Relaxed structures: Hf2Ge2SeS

In Hf2Ge2SeS, every Ge atom was replaced by Si or Sn. Each began in the structure of Hf2Ge2SeS, and the atoms and the lattice relaxed within its symmetry.

Hf2Ge2SeS (P4mm), relaxed in PBEsol (VASP):
{"group": "P4mm", "cell": {"a": 3.626, "c": 8.027}, "sites": [["Ge", "2c", 0, 0.5, 0.0013], ["Hf", "1a", 0, 0, 0.7334], ["Hf", "1b", 0.5, 0.5, 0.2696], ["S", "1a", 0, 0, 0.3782], ["Se", "1b", 0.5, 0.5, 0.6163]]}

Hf2Ge2SeS (P4mm), relaxed in N12 (VASP):
{"group": "P4mm", "cell": {"a": 3.591, "c": 8.009}, "sites": [["Ge", "2c", 0, 0.5, 0.0014], ["Hf", "1a", 0, 0, 0.7341], ["Hf", "1b", 0.5, 0.5, 0.2695], ["S", "1a", 0, 0, 0.3769], ["Se", "1b", 0.5, 0.5, 0.6167]]}

Hf2Ge2SeS (P4mm), relaxed in r2SCANh (VASP):
{"group": "P4mm", "cell": {"a": 3.644, "c": 8.084}, "sites": [["Ge", "2c", 0, 0.5, 0.0014], ["Hf", "1a", 0, 0, 0.7357], ["Hf", "1b", 0.5, 0.5, 0.2678], ["S", "1a", 0, 0, 0.3756], ["Se", "1b", 0.5, 0.5, 0.6181]]}

Hf2Si2SeS (P4mm), relaxed in r2SCAN (our DFT code):
{"group": "P4mm", "cell": {"a": 3.567, "c": 8.205}, "sites": [["Hf", "1a", 0, 0, 0.7435], ["Hf", "1b", 0.5, 0.5, 0.262], ["S", "1a", 0, 0, 0.3714], ["Se", "1b", 0.5, 0.5, 0.6189], ["Si", "2c", 0, 0.5, 0.002]]}

Hf2Si2SeS (P4mm), relaxed in PBEsol (VASP):
{"group": "P4mm", "cell": {"a": 3.54, "c": 8.077}, "sites": [["Hf", "1a", 0, 0, 0.7397], ["Hf", "1b", 0.5, 0.5, 0.265], ["S", "1a", 0, 0, 0.3759], ["Se", "1b", 0.5, 0.5, 0.6159], ["Si", "2c", 0, 0.5, 0.0018]]}

Hf2Si2SeS (P4mm), relaxed in N12 (VASP):
{"group": "P4mm", "cell": {"a": 3.497, "c": 8.091}, "sites": [["Hf", "1a", 0, 0, 0.7405], ["Hf", "1b", 0.5, 0.5, 0.2648], ["S", "1a", 0, 0, 0.3752], ["Se", "1b", 0.5, 0.5, 0.6156], ["Si", "2c", 0, 0.5, 0.0019]]}

Hf2Si2SeS (P4mm), relaxed in r2SCAN+SOC (our DFT code):
{"group": "P4mm", "cell": {"a": 3.562, "c": 8.225}, "sites": [["Hf", "1a", 0, 0, 0.7444], ["Hf", "1b", 0.5, 0.5, 0.2616], ["S", "1a", 0, 0, 0.3708], ["Se", "1b", 0.5, 0.5, 0.619], ["Si", "2c", 0, 0.5, 0.0021]]}

Hf2Si2SeS (P4mm), relaxed in r2SCANh (VASP):
{"group": "P4mm", "cell": {"a": 3.537, "c": 8.273}, "sites": [["Hf", "1a", 0, 0, 0.7462], ["Hf", "1b", 0.5, 0.5, 0.2606], ["S", "1a", 0, 0, 0.369], ["Se", "1b", 0.5, 0.5, 0.6196], ["Si", "2c", 0, 0.5, 0.0023]]}

Hf2Sn2SeS (P4mm), relaxed in PBEsol (VASP):
{"group": "P4mm", "cell": {"a": 3.879, "c": 8.131}, "sites": [["Hf", "1a", 0, 0, 0.7138], ["Hf", "1b", 0.5, 0.5, 0.2851], ["S", "1a", 0, 0, 0.3825], ["Se", "1b", 0.5, 0.5, 0.6176], ["Sn", "2c", 0, 0.5, 0.0005]]}

Hf2Sn2SeS (P4mm), relaxed in LDA (GPAW):
{"group": "P4mm", "cell": {"a": 3.84, "c": 8.078}, "sites": [["Hf", "1a", 0, 0, 0.7141], ["Hf", "1b", 0.5, 0.5, 0.2849], ["S", "1a", 0, 0, 0.3824], ["Se", "1b", 0.5, 0.5, 0.6174], ["Sn", "2c", 0, 0.5, 0.0005]]}

Hf2Sn2SeS (P4mm), relaxed in N12 (VASP):
{"group": "P4mm", "cell": {"a": 3.859, "c": 8.095}, "sites": [["Hf", "1a", 0, 0, 0.7121], ["Hf", "1b", 0.5, 0.5, 0.287], ["S", "1a", 0, 0, 0.3819], ["Se", "1b", 0.5, 0.5, 0.6182], ["Sn", "2c", 0, 0.5, 0.0004]]}

Hf2Sn2SeS (P4mm), relaxed in r2SCAN+SOC (our DFT code):
{"group": "P4mm", "cell": {"a": 3.921, "c": 8.201}, "sites": [["Hf", "1a", 0, 0, 0.7152], ["Hf", "1b", 0.5, 0.5, 0.2838], ["S", "1a", 0, 0, 0.3827], ["Se", "1b", 0.5, 0.5, 0.6171], ["Sn", "2c", 0, 0.5, 0.0006]]}

Hf2Sn2SeS (P4mm), relaxed in r2SCANh (VASP):
{"group": "P4mm", "cell": {"a": 3.908, "c": 8.158}, "sites": [["Hf", "1a", 0, 0, 0.7142], ["Hf", "1b", 0.5, 0.5, 0.2846], ["S", "1a", 0, 0, 0.3821], ["Se", "1b", 0.5, 0.5, 0.6179], ["Sn", "2c", 0, 0.5, 0.0006]]}

Hf2Si2SeS (P4mm), held on the lattice of Hf2Ge2SeS, relaxed in r2SCAN (our DFT code):
{"group": "P4mm", "cell": {"a": 3.663, "c": 8.105}, "sites": [["Hf", "1a", 0, 0, 0.74], ["Hf", "1b", 0.5, 0.5, 0.2637], ["S", "1a", 0, 0, 0.374], ["Se", "1b", 0.5, 0.5, 0.6192], ["Si", "2c", 0, 0.5, 0.0015]]}

Hf2Si2SeS (P4mm), held on the lattice of Hf2Ge2SeS, relaxed in PBEsol (VASP):
{"group": "P4mm", "cell": {"a": 3.628, "c": 8.029}, "sites": [["Hf", "1a", 0, 0, 0.7378], ["Hf", "1b", 0.5, 0.5, 0.2656], ["S", "1a", 0, 0, 0.3764], ["Se", "1b", 0.5, 0.5, 0.6174], ["Si", "2c", 0, 0.5, 0.0014]]}

Hf2Si2SeS (P4mm), held on the lattice of Hf2Ge2SeS, relaxed in N12 (VASP):
{"group": "P4mm", "cell": {"a": 3.59, "c": 8.012}, "sites": [["Hf", "1a", 0, 0, 0.7384], ["Hf", "1b", 0.5, 0.5, 0.2655], ["S", "1a", 0, 0, 0.3751], ["Se", "1b", 0.5, 0.5, 0.6179], ["Si", "2c", 0, 0.5, 0.0015]]}

Hf2Si2SeS (P4mm), held on the lattice of Hf2Ge2SeS, relaxed in r2SCAN+SOC (our DFT code):
{"group": "P4mm", "cell": {"a": 3.66, "c": 8.103}, "sites": [["Hf", "1a", 0, 0, 0.7401], ["Hf", "1b", 0.5, 0.5, 0.2637], ["S", "1a", 0, 0, 0.3739], ["Se", "1b", 0.5, 0.5, 0.6192], ["Si", "2c", 0, 0.5, 0.0015]]}

Hf2Si2SeS (P4mm), held on the lattice of Hf2Ge2SeS, relaxed in r2SCANh (VASP):
{"group": "P4mm", "cell": {"a": 3.644, "c": 8.084}, "sites": [["Hf", "1a", 0, 0, 0.7399], ["Hf", "1b", 0.5, 0.5, 0.2641], ["S", "1a", 0, 0, 0.3736], ["Se", "1b", 0.5, 0.5, 0.6193], ["Si", "2c", 0, 0.5, 0.0015]]}
